Relaxed structures: TaCoMo

In TaCoMo, every Mo atom was replaced by Ti, Cr or Re. Each began in the structure of TaCoMo, and the atoms and the lattice relaxed within its symmetry.

TaCoTi (P3m1), held on the lattice of TaCoMo, spin-polarized, relaxed in PBE (VASP):
{"group": "P3m1", "cell": {"a": 4.437, "c": 2.673}, "sites": [["Co", "1a", 0, 0, 0.0037], ["Ta", "1c", "2/3", "1/3", 0.2935], ["Ti", "1b", "1/3", "2/3", 0.7028]]}
